Relaxed structures: Pt2Pd5

One point defect at a time was put into Pt2Pd5: Pd vacancy (next to 6 Pd and 6 Pt); Pd vacancy (next to 9 Pd and 3 Pt); Pt vacancy. The perfect cell has 28 atoms. Its lattice was held, and the atoms relaxed.

A neutral Pd vacancy (next to 6 Pd and 6 Pt) in Pt2Pd5 (C2/m), 28-atom cell, relaxed in r2SCAN:
{"group": "C2/m", "cell": {"a": 12.36, "b": 7.832, "c": 8.753, "beta": 97.85}, "sites": [["Pd", "2b", 0, 0.5, 0], ["Pd", "4h", 0, 0.2475, 0.5], ["Pd", "4i", 0.1427, 0.5, 0.4319], ["Pd", "4i", 0.1446, 0, 0.4304], ["Pd", "4i", 0.2101, 0, 0.1428], ["Pd", "4i", 0.211, 0.5, 0.1423], ["Pd", "8j", 0.1403, 0.2431, 0.9335], ["Pd", "8j", 0.2135, 0.249, 0.6478], ["Pt", "4i", 0.0693, 0, 0.7222], ["Pt", "4i", 0.0696, 0.5, 0.7183], ["Pt", "8j", 0.0693, 0.2447, 0.2132]]}

A neutral Pd vacancy (next to 6 Pd and 6 Pt) in Pt2Pd5 (C2/m), 28-atom cell, relaxed in PBEsol:
{"group": "C2/m", "cell": {"a": 12.266, "b": 7.776, "c": 8.686, "beta": 97.96}, "sites": [["Pd", "2b", 0, 0.5, 0], ["Pd", "4h", 0, 0.248, 0.5], ["Pd", "4i", 0.1427, 0.5, 0.4311], ["Pd", "4i", 0.1439, 0, 0.4297], ["Pd", "4i", 0.2103, 0, 0.1423], ["Pd", "4i", 0.2118, 0.5, 0.1422], ["Pd", "8j", 0.1406, 0.244, 0.9326], ["Pd", "8j", 0.2138, 0.2493, 0.6469], ["Pt", "4i", 0.0697, 0, 0.7214], ["Pt", "4i", 0.0702, 0.5, 0.7177], ["Pt", "8j", 0.0695, 0.2453, 0.2126]]}

A neutral Pd vacancy (next to 9 Pd and 3 Pt) in Pt2Pd5 (C2/m), 28-atom cell, relaxed in r2SCAN:
27
Lattice="0.839 3.916 -6.1228 0.839 -3.916 -6.1228 -8.7533 0 0.0073" pbc="T T T"
Pd -7.038 0 -12.187
Pt -0.929 0 -11.384
Pd -3.635 0 -10.499
Pd -4.491 -1.898 -8.768
Pd -4.491 1.898 -8.768
Pd -0.029 0 -8.722
Pd -7.038 -1.919 -7.88
Pd -2.672 0 -7.881
Pd -7.038 1.919 -7.88
Pt -0.901 -1.957 -6.965
Pt -5.302 0 -7.027
Pt -0.901 1.957 -6.965
Pd -3.552 -1.959 -6.134
Pd -7.908 0 -6.08
Pd -3.552 1.959 -6.134
Pt -6.164 -1.973 -5.254
Pt -6.164 1.973 -5.254
Pt -1.789 0 -5.242
Pd 0.017 -2 -4.333
Pd -4.421 0 -4.344
Pd 0.017 2 -4.333
Pd -2.634 -1.981 -3.512
Pd -7.014 0 -3.496
Pd -2.634 1.981 -3.512
Pd -0.885 0 -2.611
Pd -3.509 0 -1.771
Pt -6.137 0 -0.89

A neutral Pd vacancy (next to 9 Pd and 3 Pt) in Pt2Pd5 (C2/m), 28-atom cell, relaxed in PBEsol:
27
Lattice="0.8385 3.888 -6.0754 0.8385 -3.888 -6.0754 -8.6857 0 0.0157" pbc="T T T"
Pd -6.977 0 -12.085
Pt -0.911 0 -11.288
Pd -3.588 0 -10.41
Pd -4.441 -1.891 -8.693
Pd -0.016 0 -8.663
Pd -4.441 1.891 -8.693
Pd -6.976 -1.91 -7.811
Pd -2.647 0 -7.815
Pd -6.976 1.91 -7.811
Pt -5.256 0 -6.967
Pt -0.889 -1.943 -6.917
Pt -0.889 1.943 -6.917
Pd -3.516 -1.944 -6.08
Pd -3.516 1.944 -6.08
Pd -7.842 0 -6.034
Pt -6.112 -1.959 -5.2
Pt -1.769 0 -5.197
Pt -6.112 1.959 -5.2
Pd 0.016 -1.98 -4.306
Pd -4.38 0 -4.31
Pd 0.016 1.98 -4.306
Pd -2.614 -1.963 -3.476
Pd -6.958 0 -3.462
Pd -2.614 1.963 -3.476
Pd -0.873 0 -2.593
Pd -3.481 0 -1.748
Pt -6.09 0 -0.872

A neutral Pt vacancy in Pt2Pd5 (C2/m), 28-atom cell, relaxed in r2SCAN:
27
Lattice="0.839 3.916 -6.1228 0.839 -3.916 -6.1228 -8.7533 0 0.0073" pbc="T T T"
Pt -0.911 0 -11.384
Pd -3.564 0 -10.505
Pd -6.163 0 -9.561
Pd -4.453 -1.944 -8.733
Pd -0.056 0 -8.723
Pd -4.453 1.944 -8.733
Pd -2.721 0 -7.89
Pd -7.011 -1.92 -7.834
Pd -7.011 1.92 -7.834
Pt -0.924 -1.937 -6.982
Pt -0.924 1.937 -6.982
Pd -3.576 -1.927 -6.153
Pd -3.576 1.927 -6.153
Pd -7.845 0 -6.101
Pt -6.137 -1.946 -5.257
Pt -1.793 0 -5.264
Pt -6.137 1.946 -5.257
Pd -4.436 0 -4.436
Pd -0.003 -1.955 -4.346
Pd -0.003 1.955 -4.346
Pd -2.654 -1.958 -3.529
Pd -7.014 0 -3.483
Pd -2.654 1.958 -3.529
Pd -0.919 0 -2.599
Pd -3.533 0 -1.753
Pt -6.14 0 -0.858
Pd -8.734 0 0.003

A neutral Pt vacancy in Pt2Pd5 (C2/m), 28-atom cell, relaxed in PBEsol:
27
Lattice="0.8385 3.888 -6.0754 0.8385 -3.888 -6.0754 -8.6857 0 0.0157" pbc="T T T"
Pt -0.9 0 -11.291
Pd -3.527 0 -10.414
Pd -6.106 0 -9.485
Pd -4.407 -1.931 -8.66
Pd -0.043 0 -8.66
Pd -4.407 1.931 -8.66
Pd -6.95 -1.908 -7.77
Pd -2.69 0 -7.816
Pd -6.95 1.908 -7.77
Pt -0.908 -1.925 -6.931
Pt -0.908 1.925 -6.931
Pd -3.54 -1.915 -6.096
Pd -7.786 0 -6.05
Pd -3.54 1.915 -6.096
Pt -6.088 -1.931 -5.207
Pt -1.775 0 -5.216
Pt -6.088 1.931 -5.207
Pd -4.394 0 -4.393
Pd -0.003 -1.942 -4.318
Pd -0.003 1.942 -4.318
Pd -2.631 -1.945 -3.49
Pd -6.957 0 -3.452
Pd -2.631 1.945 -3.49
Pd -0.903 0 -2.584
Pd -3.501 0 -1.734
Pt -6.09 0 -0.848
Pd -8.669 0 0.009
